Relaxed structures: La2Pt3AgSn4

In La2Pt3AgSn4, one Sn atom in 16 (site 2 of 3) was replaced by Ge or Bi. All runs used one cell of 40 atoms, in which the atoms and the lattice relaxed.

La2Pt3AgSn4 (P-4m2), relaxed in r2SCAN:
{"group": "P-4m2", "cell": {"a": 4.619, "c": 10.807}, "sites": [["Ag", "1b", 0.5, 0.5, 0], ["La", "2g", 0, 0.5, 0.2467], ["Pt", "1a", 0, 0, 0], ["Pt", "2g", 0, 0.5, 0.6251], ["Sn", "1c", 0.5, 0.5, 0.5], ["Sn", "1d", 0, 0, 0.5], ["Sn", "2g", 0, 0.5, 0.8674]]}

La2Pt3AgSn4 (P-4m2), relaxed in PBEsol:
{"group": "P-4m2", "cell": {"a": 4.584, "c": 10.718}, "sites": [["Ag", "1b", 0.5, 0.5, 0], ["La", "2g", 0, 0.5, 0.2471], ["Pt", "1a", 0, 0, 0], ["Pt", "2g", 0, 0.5, 0.6259], ["Sn", "1c", 0.5, 0.5, 0.5], ["Sn", "1d", 0, 0, 0.5], ["Sn", "2g", 0, 0.5, 0.8677]]}

La2Pt3AgSn4 (P-4m2), relaxed in r2SCAN+SOC:
{"group": "P-4m2", "cell": {"a": 4.615, "c": 10.797}, "sites": [["Ag", "1b", 0.5, 0.5, 0], ["La", "2g", 0, 0.5, 0.247], ["Pt", "1a", 0, 0, 0], ["Pt", "2g", 0, 0.5, 0.625], ["Sn", "1c", 0.5, 0.5, 0.5], ["Sn", "1d", 0, 0, 0.5], ["Sn", "2g", 0, 0.5, 0.8672]]}

La2Pt3AgSn4 (P-4m2), relaxed in HSE06:
{"group": "P-4m2", "cell": {"a": 4.606, "c": 10.799}, "sites": [["Ag", "1b", 0.5, 0.5, 0], ["La", "2g", 0, 0.5, 0.2479], ["Pt", "1a", 0, 0, 0], ["Pt", "2g", 0, 0.5, 0.6245], ["Sn", "1c", 0.5, 0.5, 0.5], ["Sn", "1d", 0, 0, 0.5], ["Sn", "2g", 0, 0.5, 0.8667]]}

La2Pt3AgSn4 (P-4m2), relaxed in HISS:
{"group": "P-4m2", "cell": {"a": 4.595, "c": 10.768}, "sites": [["Ag", "1b", 0.5, 0.5, 0], ["La", "2g", 0, 0.5, 0.2487], ["Pt", "1a", 0, 0, 0], ["Pt", "2g", 0, 0.5, 0.624], ["Sn", "1c", 0.5, 0.5, 0.5], ["Sn", "1d", 0, 0, 0.5], ["Sn", "2g", 0, 0.5, 0.8665]]}

Ge substituting for Sn (site 2 of 3) in La2Pt3AgSn4 (P-4m2), 1 in 16, relaxed in r2SCAN:
{"group": "I-4m2", "cell": {"a": 9.228, "c": 21.479}, "sites": [["Ag", "8h", 0.2496, 0.2504, 0.25], ["Ge", "2a", 0, 0, 0], ["La", "8i", 0, 0.2464, 0.8759], ["La", "8i", 0, 0.2485, 0.373], ["Pt", "2c", 0, 0.5, 0.25], ["Pt", "2d", 0, 0.5, 0.75], ["Pt", "4e", 0, 0, 0.2505], ["Pt", "8i", 0, 0.2382, 0.0603], ["Pt", "8i", 0, 0.2514, 0.5619], ["Sn", "2b", 0, 0, 0.5], ["Sn", "4f", 0, 0.5, 0.0028], ["Sn", "8g", 0.2499, 0.2499, 0.5], ["Sn", "8i", 0, 0.2501, 0.1827], ["Sn", "8i", 0, 0.2515, 0.6835]]}

Ge substituting for Sn (site 2 of 3) in La2Pt3AgSn4 (P-4m2), 1 in 16, relaxed in PBEsol:
{"group": "I-4m2", "cell": {"a": 9.16, "c": 21.294}, "sites": [["Ag", "8h", 0.2496, 0.2504, 0.25], ["Ge", "2a", 0, 0, 0], ["La", "8i", 0, 0.2467, 0.8761], ["La", "8i", 0, 0.2484, 0.3733], ["Pt", "2c", 0, 0.5, 0.25], ["Pt", "2d", 0, 0.5, 0.75], ["Pt", "4e", 0, 0, 0.2505], ["Pt", "8i", 0, 0.2377, 0.0608], ["Pt", "8i", 0, 0.2518, 0.5622], ["Sn", "2b", 0, 0, 0.5], ["Sn", "4f", 0, 0.5, 0.0033], ["Sn", "8g", 0.25, 0.25, 0.5], ["Sn", "8i", 0, 0.2502, 0.1829], ["Sn", "8i", 0, 0.2513, 0.6837]]}

Ge substituting for Sn (site 2 of 3) in La2Pt3AgSn4 (P-4m2), 1 in 16, relaxed in r2SCAN+SOC:
{"group": "I-4m2", "cell": {"a": 9.223, "c": 21.455}, "sites": [["Ag", "8h", 0.2496, 0.2504, 0.25], ["Ge", "2a", 0, 0, 0], ["La", "8i", 0, 0.2463, 0.8762], ["La", "8i", 0, 0.2485, 0.3733], ["Pt", "2c", 0, 0.5, 0.25], ["Pt", "2d", 0, 0.5, 0.75], ["Pt", "4e", 0, 0, 0.2505], ["Pt", "8i", 0, 0.2383, 0.0602], ["Pt", "8i", 0, 0.2514, 0.5618], ["Sn", "2b", 0, 0, 0.5], ["Sn", "4f", 0, 0.5, 0.0028], ["Sn", "8g", 0.2499, 0.2499, 0.5], ["Sn", "8i", 0, 0.2501, 0.1827], ["Sn", "8i", 0, 0.2515, 0.6835]]}

Ge substituting for Sn (site 2 of 3) in La2Pt3AgSn4 (P-4m2), 1 in 16, relaxed in HSE06:
{"group": "I-4m2", "cell": {"a": 9.203, "c": 21.467}, "sites": [["Ag", "8h", 0.2496, 0.2504, 0.25], ["Ge", "2a", 0, 0, 0], ["La", "8i", 0, 0.2465, 0.8764], ["La", "8i", 0, 0.2487, 0.3737], ["Pt", "2c", 0, 0.5, 0.25], ["Pt", "2d", 0, 0.5, 0.75], ["Pt", "4e", 0, 0, 0.2505], ["Pt", "8i", 0, 0.2385, 0.0599], ["Pt", "8i", 0, 0.2514, 0.5616], ["Sn", "2b", 0, 0, 0.5], ["Sn", "4f", 0, 0.5, 0.0027], ["Sn", "8g", 0.2499, 0.2499, 0.5], ["Sn", "8i", 0, 0.25, 0.1824], ["Sn", "8i", 0, 0.2514, 0.6832]]}

Ge substituting for Sn (site 2 of 3) in La2Pt3AgSn4 (P-4m2), 1 in 16, relaxed in HISS:
{"group": "I-4m2", "cell": {"a": 9.179, "c": 21.415}, "sites": [["Ag", "8h", 0.2493, 0.2507, 0.25], ["Ge", "2a", 0, 0, 0], ["La", "8i", 0, 0.2466, 0.8766], ["La", "8i", 0, 0.2488, 0.3741], ["Pt", "2c", 0, 0.5, 0.25], ["Pt", "2d", 0, 0.5, 0.75], ["Pt", "4e", 0, 0, 0.2502], ["Pt", "8i", 0, 0.2391, 0.0595], ["Pt", "8i", 0, 0.2511, 0.5616], ["Sn", "2b", 0, 0, 0.5], ["Sn", "4f", 0, 0.5, 0.0022], ["Sn", "8g", 0.2497, 0.2497, 0.5], ["Sn", "8i", 0, 0.2501, 0.1821], ["Sn", "8i", 0, 0.2513, 0.6833]]}

Bi substituting for Sn (site 2 of 3) in La2Pt3AgSn4 (P-4m2), 1 in 16, relaxed in r2SCAN:
{"group": "I-4m2", "cell": {"a": 9.258, "c": 21.683}, "sites": [["Ag", "8h", 0.2487, 0.2513, 0.25], ["Bi", "2a", 0, 0, 0], ["La", "8i", 0, 0.251, 0.3731], ["La", "8i", 0, 0.2523, 0.8714], ["Pt", "2c", 0, 0.5, 0.25], ["Pt", "2d", 0, 0.5, 0.75], ["Pt", "4e", 0, 0, 0.2481], ["Pt", "8i", 0, 0.2475, 0.5639], ["Pt", "8i", 0, 0.2602, 0.0632], ["Sn", "2b", 0, 0, 0.5], ["Sn", "4f", 0, 0.5, 0.5038], ["Sn", "8g", 0.248, 0.248, 0.5], ["Sn", "8i", 0, 0.2485, 0.6846], ["Sn", "8i", 0, 0.2502, 0.1835]]}

Bi substituting for Sn (site 2 of 3) in La2Pt3AgSn4 (P-4m2), 1 in 16, relaxed in PBEsol:
{"group": "I-4m2", "cell": {"a": 9.182, "c": 21.53}, "sites": [["Ag", "8h", 0.2488, 0.2512, 0.25], ["Bi", "2a", 0, 0, 0], ["La", "8i", 0, 0.251, 0.3733], ["La", "8i", 0, 0.2522, 0.8716], ["Pt", "2c", 0, 0.5, 0.25], ["Pt", "2d", 0, 0.5, 0.75], ["Pt", "4e", 0, 0, 0.2482], ["Pt", "8i", 0, 0.2474, 0.5645], ["Pt", "8i", 0, 0.2599, 0.0637], ["Sn", "2b", 0, 0, 0.5], ["Sn", "4f", 0, 0.5, 0.5039], ["Sn", "8g", 0.2482, 0.2482, 0.5], ["Sn", "8i", 0, 0.2485, 0.6848], ["Sn", "8i", 0, 0.2502, 0.1837]]}

Bi substituting for Sn (site 2 of 3) in La2Pt3AgSn4 (P-4m2), 1 in 16, relaxed in r2SCAN+SOC:
{"group": "I-4m2", "cell": {"a": 9.258, "c": 21.624}, "sites": [["Ag", "8h", 0.2482, 0.2518, 0.25], ["Bi", "2a", 0, 0, 0], ["La", "8i", 0, 0.2511, 0.3735], ["La", "8i", 0, 0.2524, 0.8716], ["Pt", "2c", 0, 0.5, 0.25], ["Pt", "2d", 0, 0.5, 0.75], ["Pt", "4e", 0, 0, 0.2477], ["Pt", "8i", 0, 0.2473, 0.564], ["Pt", "8i", 0, 0.2602, 0.0626], ["Sn", "2b", 0, 0, 0.5], ["Sn", "4f", 0, 0.5, 0.5041], ["Sn", "8g", 0.2476, 0.2476, 0.5], ["Sn", "8i", 0, 0.2483, 0.6849], ["Sn", "8i", 0, 0.2504, 0.1832]]}

Bi substituting for Sn (site 2 of 3) in La2Pt3AgSn4 (P-4m2), 1 in 16, relaxed in HSE06:
{"group": "I-4m2", "cell": {"a": 9.232, "c": 21.66}, "sites": [["Ag", "8h", 0.2487, 0.2513, 0.25], ["Bi", "2a", 0, 0, 0], ["La", "8i", 0, 0.2505, 0.3737], ["La", "8i", 0, 0.2521, 0.8721], ["Pt", "2c", 0, 0.5, 0.25], ["Pt", "2d", 0, 0.5, 0.75], ["Pt", "4e", 0, 0, 0.248], ["Pt", "8i", 0, 0.2476, 0.5636], ["Pt", "8i", 0, 0.2594, 0.0626], ["Sn", "2b", 0, 0, 0.5], ["Sn", "4f", 0, 0.5, 0.5037], ["Sn", "8g", 0.2479, 0.2479, 0.5], ["Sn", "8i", 0, 0.2486, 0.6844], ["Sn", "8i", 0, 0.2503, 0.1831]]}

Bi substituting for Sn (site 2 of 3) in La2Pt3AgSn4 (P-4m2), 1 in 16, relaxed in HISS:
{"group": "I-4m2", "cell": {"a": 9.209, "c": 21.599}, "sites": [["Ag", "8h", 0.2487, 0.2513, 0.25], ["Bi", "2a", 0, 0, 0], ["La", "8i", 0, 0.2504, 0.3738], ["La", "8i", 0, 0.2519, 0.8726], ["Pt", "2c", 0, 0.5, 0.25], ["Pt", "2d", 0, 0.5, 0.75], ["Pt", "4e", 0, 0, 0.2482], ["Pt", "8i", 0, 0.2478, 0.5633], ["Pt", "8i", 0, 0.2588, 0.0621], ["Sn", "2b", 0, 0, 0.5], ["Sn", "4f", 0, 0.5, 0.5035], ["Sn", "8g", 0.2476, 0.2476, 0.5], ["Sn", "8i", 0, 0.2488, 0.6842], ["Sn", "8i", 0, 0.2502, 0.1829]]}
